Relaxed structures: CaRuGa2

Films of CaRuGa2 with (11-20) faces were cut to different thicknesses. Each has the bulk's composition, and bare surfaces. Indices refer to the conventional cell of the ordered crystal (R-3m). The in-plane lattice was held at the bulk's, and all atoms relaxed.

CaRuGa2 (R-3m), relaxed in PBEsol:
{"group": "R-3m", "cell": {"a": 4.183, "c": 15.494}, "sites": [["Ca", "3a", 0, 0, 0], ["Ga", "6c", 0, 0, 0.2093], ["Ru", "3b", 0, 0, 0.5]]}

The (11-20) surface of CaRuGa2 (R-3m), 4.2 Å film, relaxed in r2SCAN:
8
Lattice="7.1543 -0.0562 0 -2.1898 5.3649 0 0 0 15.0914" pbc="T T F"
Ca 2.482 2.654 6.213
Ga 5.652 0.649 6.354
Ga -0.688 4.66 6.354
Ru 3.577 -0.028 7.385
Ru -1.095 2.682 7.707
Ga 3.985 1.949 8.737
Ga 0.98 3.359 8.737
Ca 0 0 8.879

The (11-20) surface of CaRuGa2 (R-3m), 4.2 Å film, relaxed in PBEsol:
8
Lattice="7.0713 0 0 -2.1228 5.2916 0 0 0 15.0914" pbc="T T F"
Ca 2.474 2.646 6.167
Ga 5.661 0.632 6.37
Ga -0.712 4.659 6.37
Ru 3.536 0 7.374
Ru -1.061 2.646 7.717
Ga 3.885 2.014 8.721
Ga 1.064 3.278 8.721
Ca 0 0 8.924

The (11-20) surface of CaRuGa2 (R-3m), 6.3 Å film, relaxed in r2SCAN:
12
Lattice="7.1543 -0.0562 0 -2.1898 5.3649 0 0 0 17.1828" pbc="T T F"
Ga 4.823 0.522 6.442
Ga 0.141 4.787 6.442
Ca 2.482 2.654 6.531
Ru -1.095 2.682 6.553
Ca 0 0 8.591
Ru 3.577 -0.028 8.591
Ga 4.816 2.199 8.591
Ga 0.149 3.109 8.591
Ru -1.095 2.682 10.63
Ga 4.823 0.522 10.741
Ca 2.482 2.654 10.652
Ga 0.141 4.787 10.741

The (11-20) surface of CaRuGa2 (R-3m), 6.3 Å film, relaxed in PBEsol:
12
Lattice="7.0713 0 0 -2.1228 5.2916 0 0 0 17.1828" pbc="T T F"
Ga 4.806 0.53 6.446
Ga 0.143 4.762 6.446
Ca 2.474 2.646 6.549
Ru -1.061 2.646 6.56
Ca 0 0 8.591
Ru 3.536 0 8.591
Ga 4.758 2.224 8.591
Ga 0.191 3.067 8.591
Ru -1.061 2.646 10.623
Ca 2.474 2.646 10.634
Ga 4.806 0.53 10.737
Ga 0.143 4.762 10.737

The (11-20) surface of CaRuGa2 (R-3m), 8.4 Å film, relaxed in r2SCAN:
16
Lattice="7.1543 -0.0562 0 -2.1898 5.3649 0 0 0 19.2743" pbc="T T F"
Ga 4.841 0.599 6.225
Ga 0.124 4.71 6.225
Ru -1.095 2.682 6.687
Ca 2.482 2.654 6.7
Ca 0 0 8.334
Ru 3.577 -0.028 8.313
Ga 4.814 2.201 8.749
Ga 0.151 3.108 8.749
Ga 4.823 0.397 10.525
Ga 0.142 4.911 10.525
Ca 2.482 2.654 10.94
Ru -1.095 2.682 10.962
Ca 0 0 12.574
Ru 3.577 -0.028 12.587
Ga 4.796 1.999 13.049
Ga 0.169 3.309 13.049

The (11-20) surface of CaRuGa2 (R-3m), 8.4 Å film, relaxed in PBEsol:
16
Lattice="7.0713 0 0 -2.1228 5.2916 0 0 0 19.2743" pbc="T T F"
Ga 4.818 0.604 6.241
Ga 0.131 4.687 6.241
Ru -1.061 2.646 6.703
Ca 2.474 2.646 6.714
Ca 0 0 8.344
Ru 3.536 0 8.324
Ga 4.752 2.233 8.754
Ga 0.197 3.059 8.754
Ga 4.794 0.413 10.52
Ga 0.155 4.879 10.52
Ca 2.474 2.646 10.93
Ru -1.061 2.646 10.95
Ca 0 0 12.56
Ru 3.536 0 12.571
Ga 4.728 2.041 13.033
Ga 0.22 3.25 13.033

The (11-20) surface of CaRuGa2 (R-3m), 10.5 Å film, relaxed in r2SCAN:
20
Lattice="7.1543 -0.0562 0 -2.1898 5.3649 0 0 0 21.3657" pbc="T T F"
Ga 4.774 0.541 6.453
Ca 2.482 2.654 6.533
Ga 0.19 4.767 6.453
Ru -1.095 2.682 6.578
Ca 0 0 8.442
Ru 3.577 -0.028 8.622
Ga 4.77 2.204 8.6
Ga 0.195 3.105 8.6
Ga 4.952 0.39 10.683
Ru -1.095 2.682 10.683
Ca 2.482 2.654 10.683
Ga 0.013 4.918 10.683
Ru 3.577 -0.028 12.744
Ga 4.77 2.204 12.766
Ga 0.195 3.105 12.766
Ca 0 0 12.923
Ru -1.095 2.682 14.787
Ca 2.482 2.654 14.832
Ga 4.774 0.541 14.913
Ga 0.19 4.767 14.913

The (11-20) surface of CaRuGa2 (R-3m), 10.5 Å film, relaxed in PBEsol:
20
Lattice="7.0713 0 0 -2.1228 5.2916 0 0 0 21.3657" pbc="T T F"
Ga 4.771 0.549 6.441
Ga 0.178 4.742 6.441
Ru -1.061 2.646 6.611
Ca 2.474 2.646 6.558
Ca 0 0 8.474
Ru 3.536 0 8.593
Ga 4.707 2.229 8.619
Ga 0.242 3.063 8.619
Ga 4.886 0.408 10.683
Ru -1.061 2.646 10.683
Ca 2.474 2.646 10.683
Ga 0.063 4.884 10.683
Ga 4.707 2.229 12.747
Ga 0.242 3.063 12.747
Ru 3.536 0 12.773
Ca 0 0 12.892
Ru -1.061 2.646 14.755
Ca 2.474 2.646 14.808
Ga 4.771 0.549 14.924
Ga 0.178 4.742 14.924
